CoNbO2F2 (C2/c)

The starting structure is that of SbFeO2F2 (C2/c), with Fe replaced by Co, and Sb replaced by Nb.

Method
VASP relaxed the atoms and the lattice in PBE+U, with PBE PAW potentials (O, F, Co, Nb_pv), a 520 eV cutoff, Gaussian smearing of 0.05 eV, U = 3.32 eV on Co d and 5×5×4 k-points along the computed cell's own vectors. r2SCAN was run once at that geometry, with no U, from the same starting spins. The spins are collinear and spin–orbit coupling is left out, so no moment has an orbital part. An atom's moment is the part within a sphere round it, so the atoms' moments needn't add up to the cell's. In a test, such moments on V to Ni lay typically 0.2 to 0.4 μB from measured ordered moments. In a test, a search of spin orders like the one below ended with antiparallel spins for three in four known antiferromagnets, and with parallel ones for seven in eight ferromagnets.

Computing times, on virtual CPUs of a shared server
Method | k-points | Work | Runs | Total CPU time
PBE+U (VASP) | 5×5×4 | 1 cell of 12 atoms, relaxed | 24 | 27 h
r2SCAN (VASP) | 5×5×4 | 1 cell of 12 atoms, fixed geometry | 1 | 1.9 h
A total includes any relaxation, mostly from another method's geometry, and further runs for band edges, spin states, other properties or references, whose cells and meshes can differ.

A machine-learned potential finds that the relaxed structure, once disturbed, distorts and gains about 41 meV per atom or more. The atoms moved far, or the cell changed much in shape, as it relaxed. So its bonds may not be those of the starting structure. In a metal, r2SCAN tends to overstate moments. The PBE+U formation energy is against the pure elements, each relaxed by the same method but with no U on Co. It includes the fitted corrections of Wang et al. (2021) that the Materials Project uses: −0.687 eV for each O, −0.462 eV for each F and −1.638 eV for each Co. In a test on known compounds, such values lay typically 0.05 eV per atom from measured enthalpies, and over 0.18 in one case of ten. It doesn't show whether the crystal is stable against other compounds.

Structure
The crystal is monoclinic (C2/c). Its 12-atom cell in fractional coordinates:
a, b, c = 6.278, 6.278, 5.741 Å; α, β, γ = 115.06°, 115.06°, 51.93°
O 0.9822 0.22 0.03
O 0.78 0.0178 0.47
O 0.0178 0.78 0.97
O 0.22 0.9822 0.53
F 0.7491 0.5144 0.4685
F 0.4856 0.2509 0.0315
F 0.2509 0.4856 0.5315
F 0.5144 0.7491 0.9685
Co 0 0.5 0
Co 0.5 0 0.5
Nb 0.8768 0.1232 0.25
Nb 0.1232 0.8768 0.75

Spin moments in μB, in the same order of atoms:
PBE+U: 0.01 0.01 0.01 0.01 0.01 0.01 0.01 0.01 2.22 2.22 −0.27 −0.27
r2SCAN: 0.02 0.02 0.02 0.02 0.02 0.02 0.02 0.02 2.19 2.19 −0.30 −0.30

Results
Net spin moment of the 12-atom cell: PBE+U gives 4.00 μB, r2SCAN gives 4.00 μB
Formation energy: PBE+U gives −2.483 eV/atom
Volume: PBE+U gives 13.09 Å³ per atom

In PBE+U the state given has parallel spins, and no gap or one of under 0.1 eV. Its spins started with sizes of 4 μB on Co and 0.6 μB on Nb. The crystal was first relaxed from a start with parallel spins, and two other patterns of signs were then tried at that geometry. The first state is the one given. The nearest other had antiparallel spins that cancel, and lay 7 meV per atom of Co above it. So small a difference leaves the true order open. The relaxation kept the symmetry of the atoms and their starting spins. Any distortions of under 0.02 Å were then averaged out.